Relaxed structures: ScS

In strained ScS, one S atom in 16 was replaced by Cl or Se. All runs used one cell of 32 atoms, in which the atoms and the lattice normal to the strained plane relaxed.

Cl substituting for S in ScS (R-3m), under +3% of biaxial strain in the (111) plane, 1 in 16, relaxed in PBE (VASP):
{"group": "R-3m", "cell": {"a": 15.212, "c": 8.813}, "sites": [["Cl", "3a", 0, 0, 0], ["S", "9e", 0, 0.5, 0], ["S", "18f", 0, 0.2485, 0], ["S", "18h", 0.0827, 0.1654, 0.6694], ["Sc", "3b", 0, 0, 0.5], ["Sc", "9d", 0, 0.5, 0.5], ["Sc", "18g", 0, 0.2509, 0.5], ["Sc", "18h", 0.0899, 0.1797, 0.1791]]}

Se substituting for S in ScS (R-3m), under +3% of biaxial strain in the (111) plane, 1 in 16, relaxed in PBE (VASP):
{"group": "R-3m", "cell": {"a": 15.212, "c": 8.83}, "sites": [["S", "9e", 0, 0.5, 0], ["S", "18f", 0, 0.2498, 0], ["S", "18h", 0.0834, 0.1667, 0.6668], ["Sc", "3b", 0, 0, 0.5], ["Sc", "9d", 0, 0.5, 0.5], ["Sc", "18g", 0, 0.2506, 0.5], ["Sc", "18h", 0.087, 0.174, 0.1737], ["Se", "3a", 0, 0, 0]]}
